Computed properties of Co3NiSb3As5 (Pm)

Co3NiSb3As5 was modelled from Fe3NiSb8 (P2/m) by replacing 62.5% of the Sb by As in an ordered pattern, then replacing Fe by Co.

Structure relaxed by PBE in a DFT program. Also run on that structure: r2SCAN. Relaxed separately: the machine-learned potential PET-OMat-S.

Computing times, on virtual CPUs of a shared Intel Xeon (Granite Rapids) server
Method | k-points | One run
PBE | 6×11×3 | 89 s on 8 CPUs
r2SCAN | 6×11×3 | 6.6 min on 2 CPUs
PET-OMat-S | n/a | under 1 s on 1 CPU
One run is the wall time to compute the 12-atom cell from scratch, at fixed geometry with those k-points, plus any analysis of its bands, orbitals and charges, which differs between methods.

A machine-learned potential finds that this structure, once disturbed, distorts and gains at least 14 meV per atom. The density of states is a broadened average over interpolated bands, and can be 20% or more from the value at the Fermi level itself. The properties listed below are for a state with no moment on Co or Ni.

The crystal is monoclinic (Pm). Its primitive cell in POSCAR format:
Co3NiSb3As5
1.0
5.1553 0 -0.0253
0 3.4027 0
-0.0933 0 12.1681
Co Ni As Sb
3 1 5 3
Direct
0.5359 0.5 0.7521
0.4729 0.5 0.2539
0.0022 0 0.0014
0.9789 0 0.4948
0.7052 0.5 0.9362
0.6924 0.5 0.4236
0.2998 0.5 0.0678
0.1967 0 0.3195
0.8032 0 0.6802
0.31 0.5 0.5683
0.2102 0 0.8204
0.7926 0 0.1817

Property | PBE | PET-OMat-S | r2SCAN
Formation energy (eV/atom) | −0.206 | −0.196 | n/a
Volume per atom (Å³) | 17.79 | 17.78 | n/a
Bulk modulus (GPa) | n/a | 108 | n/a
Density of states within 0.4 eV of E_F (states/eV per atom) | 0.39 | n/a | 0.33

It has no band gap in PBE.

At 0 K, PET-OMat-S finds it unstable, with imaginary vibration in a supercell of 48 atoms (down to 115i cm⁻¹).